MnPdPtNi9 (P4mm)

MnPdPtNi9 was built from MnFePtNi9 (P4mm; itself made from MnNi3 by substitution) by replacing Fe by Pd.

PBEsol: plane-wave DFT (VASP), gave the structure
MACE-MPA-0: machine-learned potential, relaxed for itself
r2SCAN: meta-GGA DFT (VASP), relaxed for itself

Computing times, on virtual CPUs of a shared server
Method | k-points | Work | Runs | Total CPU time
PBEsol (VASP) | 9×9×3 | 4 cells of 12 atoms, relaxed | 35 | 5.2 h
r2SCAN (VASP) | 9×9×3 | 2 cells of 12 atoms, relaxed | 7 | 9.6 h
MACE-MPA-0 | n/a | 4 cells of 12 atoms, relaxed, some with phonons and elastic constants | 213 | 3.6 min
This crystal was computed as one of a series. A total includes any relaxation, mostly from another method's geometry, and further runs for band edges, spin states, other properties or references, whose cells and meshes can differ.

The formation energy's elemental references include antiferromagnetic fcc Mn. The density of states is a broadened average over interpolated bands, and can be 20% or more from the value at the Fermi level itself. The spins were started parallel, and another order may lie lower.

The crystal is tetragonal, P4mm (No. 99), with a = 3.566 Å, c = 10.712 Å. Its sites are Mn 1a (0, 0, 0.0012); Pd 1a (0, 0, 0.3321); Ni 2c (0, 1/2, 0.8391), 1b (1/2, 1/2, 0.0002), 2c (0, 1/2, 0.4998), 1b (1/2, 1/2, 0.6710), 2c (0, 1/2, 0.1610), 1b (1/2, 1/2, 0.3286); Pt 1a (0, 0, 0.6672).

Property | Method and value
Formation energy (eV/atom) | PBEsol gives −0.035, MACE-MPA-0 gives −0.043
Spin moment per atom (μB) | PBEsol gives 0.80, r2SCAN gives 0.89
Volume per atom (Å³) | PBEsol gives 11.35, MACE-MPA-0 gives 11.93, r2SCAN gives 11.64
Bulk modulus (GPa) | MACE-MPA-0 gives 195
Density of states within 0.4 eV of E_F (states/eV per atom) | PBEsol gives 1.34, r2SCAN gives 0.93

It has no band gap in PBEsol, and the states at the Fermi level are mainly Ni d.

At 0 K, MACE-MPA-0 finds no imaginary vibration in a supercell of 48 atoms.